Relaxed structures: In3GaAs4

In In3GaAs4, every As atom was replaced by N, P or Sb. Each began in the structure of In3GaAs4, and the atoms and the lattice relaxed within its symmetry.

In3GaP4 (P-43m), held on the lattice of In3GaAs4, relaxed in PBE (VASP):
{"group": "P-43m", "cell": {"a": 6.081}, "sites": [["Ga", "1a", 0, 0, 0], ["In", "3c", 0, 0.5, 0.5], ["P", "4e", 0.2401, 0.2401, 0.7599]]}
